Relaxed structures: Cs3Te2Se2

Films of Cs3Te2Se2 with (110) faces were cut to different thicknesses. Each has the bulk's composition, and bare surfaces. Indices refer to the conventional cell of the ordered crystal (P-1). The in-plane lattice was held at the bulk's, and all atoms relaxed.

The (110) surface of Cs3Te2Se2 (P-1), 4.4 Å film, relaxed in PBEsol (GPAW):
7
Lattice="7.2311 -0.0001 0 -0.7266 9.8809 0 0 0 15.6345" pbc="T T F"
Cs 1.492 3.514 6.693
Se 0.452 9.864 6.737
Te 5.104 4.277 7.659
Cs 4.675 0.424 7.817
Te 3.52 6.451 7.975
Se 0.941 0.864 8.897
Cs -0.099 7.215 8.942

The (110) surface of Cs3Te2Se2 (P-1), 8.8 Å film, relaxed in PBEsol (GPAW):
14
Lattice="7.2311 -0.0001 0 -0.7266 9.8809 0 0 0 20.013" pbc="T T F"
Cs 1.189 4.253 6.654
Te 4.744 5.663 7.092
Cs 3.631 9.595 7.267
Se 0.757 0.778 7.356
Se 1.985 1.907 9.095
Te 4.051 6.614 9.608
Cs 5.744 2.804 9.865
Cs 0.325 8.348 10.148
Te 2.017 4.538 10.405
Se 4.083 9.245 10.918
Se 6.038 0.493 12.657
Cs 2.438 1.556 12.746
Te 1.324 5.489 12.921
Cs 4.879 6.899 13.359

The (110) surface of Cs3Te2Se2 (P-1), 13.1 Å film, relaxed in PBEsol (GPAW):
21
Lattice="7.2311 -0.0001 0 -0.7266 9.8809 0 0 0 24.3916" pbc="T T F"
Se 1.047 0.398 6.754
Cs 1.518 3.836 6.863
Te 5.157 4.601 7.305
Cs 4.66 0.656 7.71
Te 3.678 6.484 8.608
Se 0.777 1.14 9.009
Cs 0.004 7.592 9.003
Cs 6.1 3.912 10.969
Te 2.52 5.38 10.969
Se 6.047 0.464 11.067
Cs 2.12 0.847 12.196
Se 5.423 1.23 13.325
Te 0.992 6.196 13.422
Cs 4.644 7.664 13.423
Se 3.462 0.554 15.383
Cs 3.508 3.984 15.388
Te -0.165 5.091 15.784
Cs 6.81 1.038 16.682
Te 5.586 6.974 17.086
Cs 1.994 7.74 17.529
Se 3.192 1.297 17.637
